Relaxed structures: Pt2S2SeTe

Hydrostatic pressure was applied to Pt2S2SeTe. The atoms and the lattice relaxed at each pressure.

Pt2S2SeTe (P21/m), relaxed in rev-vdW-DF2 (VASP):
{"group": "P2_1/m", "cell": {"a": 5.112, "b": 3.76, "c": 12.975, "beta": 90.95}, "sites": [["Pt", "2e", 0.0061, 0.75, 0.625], ["Pt", "2e", 0.0181, 0.25, 0.863], ["S", "2e", 0.2265, 0.75, 0.2991], ["S", "2e", 0.2567, 0.75, 0.7843], ["Se", "2e", 0.2566, 0.25, 0.5417], ["Te", "2e", 0.264, 0.25, 0.048]]}

Pt2S2SeTe (P21/m), at 0.5 GPa, relaxed in r2SCAN+D3(BJ) (VASP):
{"group": "P2_1/m", "cell": {"a": 5.219, "b": 3.714, "c": 12.837, "beta": 90.9}, "sites": [["Pt", "2e", 0.0054, 0.75, 0.6249], ["Pt", "2e", 0.0163, 0.25, 0.8635], ["S", "2e", 0.2221, 0.75, 0.2988], ["S", "2e", 0.25, 0.75, 0.7841], ["Se", "2e", 0.2499, 0.25, 0.5417], ["Te", "2e", 0.2591, 0.25, 0.0477]]}

Pt2S2SeTe (P21/m), at 0.5 GPa, relaxed in rev-vdW-DF2 (VASP):
{"group": "P2_1/m", "cell": {"a": 5.037, "b": 3.762, "c": 12.969, "beta": 90.85}, "sites": [["Pt", "2e", 0.0062, 0.75, 0.6249], ["Pt", "2e", 0.019, 0.25, 0.8628], ["S", "2e", 0.2296, 0.75, 0.299], ["S", "2e", 0.2607, 0.75, 0.7841], ["Se", "2e", 0.2601, 0.25, 0.5416], ["Te", "2e", 0.2663, 0.25, 0.0481]]}

Pt2S2SeTe (P21/m), at 1 GPa, relaxed in r2SCAN+D3(BJ) (VASP):
{"group": "P2_1/m", "cell": {"a": 5.123, "b": 3.718, "c": 12.836, "beta": 90.79}, "sites": [["Pt", "2e", 0.0055, 0.75, 0.6248], ["Pt", "2e", 0.0171, 0.25, 0.8633], ["S", "2e", 0.2258, 0.75, 0.2987], ["S", "2e", 0.2546, 0.75, 0.7839], ["Se", "2e", 0.254, 0.25, 0.5416], ["Te", "2e", 0.2624, 0.25, 0.0476]]}

Pt2S2SeTe (P21/m), at 1 GPa, relaxed in rev-vdW-DF2 (VASP):
{"group": "P2_1/m", "cell": {"a": 4.98, "b": 3.762, "c": 12.962, "beta": 90.79}, "sites": [["Pt", "2e", 0.0061, 0.75, 0.6249], ["Pt", "2e", 0.0197, 0.25, 0.8626], ["S", "2e", 0.2321, 0.75, 0.299], ["S", "2e", 0.2638, 0.75, 0.7839], ["Se", "2e", 0.2627, 0.25, 0.5415], ["Te", "2e", 0.2679, 0.25, 0.0482]]}

Pt2S2SeTe (P21/m), at 2 GPa, relaxed in r2SCAN+D3(BJ) (VASP):
{"group": "P2_1/m", "cell": {"a": 4.989, "b": 3.722, "c": 12.827, "beta": 90.65}, "sites": [["Pt", "2e", 0.0056, 0.75, 0.6248], ["Pt", "2e", 0.0182, 0.25, 0.8631], ["S", "2e", 0.2311, 0.75, 0.2986], ["S", "2e", 0.2613, 0.75, 0.7836], ["Se", "2e", 0.2599, 0.25, 0.5415], ["Te", "2e", 0.2669, 0.25, 0.0476]]}

Pt2S2SeTe (P21/m), at 2 GPa, relaxed in rev-vdW-DF2 (VASP):
{"group": "P2_1/m", "cell": {"a": 4.89, "b": 3.76, "c": 12.947, "beta": 90.71}, "sites": [["Pt", "2e", 0.006, 0.75, 0.6249], ["Pt", "2e", 0.0209, 0.25, 0.8624], ["S", "2e", 0.2362, 0.75, 0.299], ["S", "2e", 0.2687, 0.75, 0.7835], ["Se", "2e", 0.2669, 0.25, 0.5415], ["Te", "2e", 0.2704, 0.25, 0.0484]]}
